Crystal record: SbAl2P2As (P3m1)

This crystal was derived from InAl2P2As (P3m1; itself made from AlP by substitution) by replacing In by Sb.

How was it computed?
VASP relaxed the cell in PBEsol, with PBE PAW potentials (Al, P, As, Sb), a 520 eV cutoff, Gaussian smearing of 0.1 eV. A copy was also relaxed with the machine-learned potential PET-MAD-S 1.6.

Computing times, on virtual CPUs of a shared Intel Xeon server
Method | k-points | One run
PBEsol (VASP) | 12×12×4 | 76 s on 1 CPU
rSCAN (VASP) | 12×12×4 | 4.8 min on 1 CPU
HSE06 (VASP) | 7×7×2 | 3.8 min on 6 CPUs
PET-MAD-S 1.6 | n/a | under 1 s on 1 CPU
One run is the wall time to compute the 6-atom cell from scratch, at fixed geometry with those k-points, plus any analysis of its bands, orbitals and charges, which differs between methods.

A machine-learned potential finds that this structure, once disturbed, distorts and gains at least 80 meV per atom. PBEsol: This metal's shear constants change too much with the k-mesh or smearing to give. The formation energy's elemental references include orthorhombic P. The density of states is a broadened average over interpolated bands, and can be 20% or more from the value at the Fermi level itself.

Where are the atoms?
The crystal is trigonal (P3m1). Its primitive cell in POSCAR format:
SbAl2P2As
1.0
3.8931 0 0
-1.9465 3.3715 0
0 0 10.9677
Al P As Sb
2 2 1 1
Direct
0.6667 0.3333 0.3592
0.3333 0.6667 0.6439
0.3333 0.6667 0.4206
0 0 0.7076
0.6667 0.3333 0.128
0 0 0.9908

What does the calculation predict?
Property | PBEsol | PET-MAD-S 1.6
Formation energy (eV/atom) | −0.160 | −0.282
Volume per atom (Å³) | 23.99 | 24.55
Density of states at E_F (states/eV per atom) | 0.28 | n/a
Highest phonon at Γ (cm⁻¹) | 451 | 454

It has no band gap in PBEsol, and the states at the Fermi level are mainly P p and As p.

What is known of its stability?
At 0 K, PBEsol finds it unstable against strain.